Magnetic moments of Y5Ni5Ga (Cmcm)

The starting structure is that of Y5Co5Ga (Cmcm), with Co replaced by Ni.

Method
VASP relaxed the atoms and the lattice in PBE, with PBE PAW potentials (Ni_pv, Ga_d, Y_sv), a 520 eV cutoff, Gaussian smearing of 0.1 eV and 7×7×1 k-points along the computed cell's own vectors. The spins are collinear and spin–orbit coupling is left out, so no moment has an orbital part. An atom's moment is the part within a sphere round it, so the atoms' moments needn't add up to the cell's.

Computing times, on virtual CPUs of a shared server
Method | k-points | Work | Runs | Total CPU time
PBE (VASP) | 7×7×1 | 1 cell of 22 atoms, relaxed | 7 | 26 h
A total includes any relaxation, mostly from another method's geometry, and further runs for band edges, spin states, other properties or references, whose cells and meshes can differ.

The PBE formation energy is against the pure elements, each relaxed by the same method, and has no fitted corrections. In a test on known compounds, such values lay typically 0.05 eV per atom from measured enthalpies, and over 0.18 in one case of ten. It doesn't show whether the crystal is stable against other compounds.

Structure
The crystal is orthorhombic (Cmcm). Its 22-atom cell in POSCAR format:
Y5Ni5Ga
1.0
1.9728 -5.0469 0
1.9728 5.0469 0
0 0 21.5843
Ni Ga Y
10 2 10
Direct
0.2842 0.7158 0.1532
0.5783 0.4217 0.9435
0.4202 0.5798 0.25
0.4217 0.5783 0.4435
0.5798 0.4202 0.75
0.4217 0.5783 0.0565
0.7158 0.2842 0.8468
0.7158 0.2842 0.6532
0.5783 0.4217 0.5565
0.2842 0.7158 0.3468
0 0 0
0 0 0.5
0.291 0.709 0.75
0.2885 0.7115 0.5651
0.9918 0.0082 0.3444
0.709 0.291 0.25
0.7115 0.2885 0.0651
0.0082 0.9918 0.8444
0.9918 0.0082 0.1556
0.7115 0.2885 0.4349
0.0082 0.9918 0.6556
0.2885 0.7115 0.9349

Spin moments in μB, in the same order of atoms:
PBE: 0.00 0.00 0.00 0.00 0.00 0.00 0.00 0.00 0.00 0.00 0.00 0.00 0.00 0.00 0.00 0.00 0.00 0.00 0.00 0.00 0.00 0.00

Results
Property | Method and value
Net spin moment of the 22-atom cell | PBE gives 0.00 μB
Formation energy | PBE gives −0.493 eV/atom
Volume | PBE gives 19.54 Å³ per atom

In PBE the state given has no atom with a moment of 0.1 μB or more, and no gap or one of under 0.1 eV. Its spins started with sizes of 1.5 μB on Ni. The crystal was first relaxed from a start with parallel spins, and two other patterns of signs were then tried at that geometry. Both ended with much the same moments as the first. An order that wasn't tried may lie lower. The relaxation kept the symmetry of the atoms and their starting spins. Any distortions of under 0.02 Å were then averaged out.